Relaxed structures: Ag3Zn3Sn2

Shear strain was applied to Ag3Zn3Sn2 between [010] and [001]. The strain is the decrease of the right angle between them, in hundredths of a radian. Indices refer to the conventional cell of the ordered crystal (Pmm2). Only the atoms relaxed in the strained cells.

Ag3Zn3Sn2 (Pmm2), +1.12% shear strain between [010] and [001], relaxed in PBE (VASP):
{"group": "Pm", "cell": {"a": 5.82, "b": 4.495, "c": 5.96, "beta": 90.64}, "sites": [["Ag", "1a", 0.2777, 0, 0.5024], ["Ag", "1b", 0.1336, 0.5, 0.2455], ["Ag", "1b", 0.1351, 0.5, 0.7591], ["Sn", "1a", 0.3831, 0, 0.0022], ["Sn", "1b", 0.6231, 0.5, 0.4979], ["Zn", "1a", 0.8562, 0, 0.7467], ["Zn", "1a", 0.8578, 0, 0.2485], ["Zn", "1b", 0.7333, 0.5, 0.9978]]}

Ag3Zn3Sn2 (Pmm2), +2.25% shear strain between [010] and [001], relaxed in PBE (VASP):
{"group": "Pm", "cell": {"a": 5.82, "b": 4.495, "c": 5.961, "beta": 91.29}, "sites": [["Ag", "1a", 0.278, 0, 0.5049], ["Ag", "1b", 0.1326, 0.5, 0.248], ["Ag", "1b", 0.1361, 0.5, 0.7615], ["Sn", "1a", 0.3827, 0, 0.0048], ["Sn", "1b", 0.6234, 0.5, 0.496], ["Zn", "1a", 0.8554, 0, 0.7441], ["Zn", "1a", 0.8586, 0, 0.2453], ["Zn", "1b", 0.7332, 0.5, 0.9956]]}

Ag3Zn3Sn2 (Pmm2), +3.38% shear strain between [010] and [001], relaxed in PBE (VASP) (doubtful):
{"group": "Pm", "cell": {"a": 5.821, "b": 4.495, "c": 5.961, "beta": 91.94}, "sites": [["Ag", "1a", 0.2781, 0, 0.5082], ["Ag", "1b", 0.1296, 0.5, 0.2525], ["Ag", "1b", 0.139, 0.5, 0.7659], ["Sn", "1a", 0.3825, 0, 0.009], ["Sn", "1b", 0.6234, 0.5, 0.4943], ["Zn", "1a", 0.8556, 0, 0.7391], ["Zn", "1a", 0.8591, 0, 0.2391], ["Zn", "1b", 0.7328, 0.5, 0.9919]]}
